Mo2Ge3 (C2/m)

The starting structure is that of Mo2As3 (C2/m), with As replaced by Ge.

We optimised the atoms and lattice with plane-wave r2SCAN in our DFT code, keeping the symmetry. We then ran the hybrid HSE06 (our DFT code) on the result. For comparison we relaxed it with PBEsol (our DFT code) and the machine-learned potential MACE-MPA-0.

Computing times, on virtual CPUs of a shared AMD EPYC server
Method | k-points | One run
r2SCAN (our DFT code) | 10×10×10 | 2.7 min on 2 CPUs
r2SCAN (GPAW) | 10×10×10 | not given
PBEsol (our DFT code) | 10×10×10 | 2.1 min on 2 CPUs
r2SCAN (our DFT code, second run) | 10×10×10 | 1.7 min on 2 CPUs
HSE06 (our DFT code) | 10×10×10 | 3 min on 16 CPUs
MACE-MPA-0 | n/a | under 1 s on 1 CPU
One run is the wall time to compute the 10-atom cell from scratch, at fixed geometry with those k-points, plus any analysis of its bands, orbitals and charges, which differs between methods.

HSE06 tends to make a metal's bands too wide and its moments too large, so a GGA is often nearer to measurement. The density of states is a broadened average over interpolated bands, and can be 20% or more from the value at the Fermi level itself.

The crystal is monoclinic (C2/m). Its primitive cell in extended XYZ format, in Å:
10
Lattice="0 -3.1952 0 -6.562 1.5976 -0.1211 -1.3129 -1.5976 -8.0973" pbc="T T T"
Ge -6.698 -3.195 -7.786
Ge -1.177 0 -0.432
Ge -5.902 0 -2.411
Ge -1.973 -3.195 -5.807
Ge -3.273 -1.598 -3.082
Ge -4.602 -1.598 -5.137
Mo -6.678 0 -5.079
Mo -1.197 -3.195 -3.14
Mo -4.182 -3.195 -7.159
Mo -3.693 0 -1.059

Property | r2SCAN | HSE06 | PBEsol | MACE-MPA-0
Formation energy (eV/atom) | 0.119 | n/a | 0.013 | 0.010
Volume per atom (Å³) | 16.93 | n/a | 16.58 | 17.07
Bulk modulus (GPa) | n/a | n/a | n/a | 136
Density of states at E_F (states/eV per atom) | 0.48 | 0.34 | 0.55 | n/a
Highest phonon at Γ (cm⁻¹) | n/a | n/a | 281 | 242

It has no band gap in r2SCAN, and the states at the Fermi level are mainly Mo d. It has none in HSE06 either.

At 0 K, PBEsol finds no imaginary vibration at the zone centre. In r2SCAN it is unstable against its elements.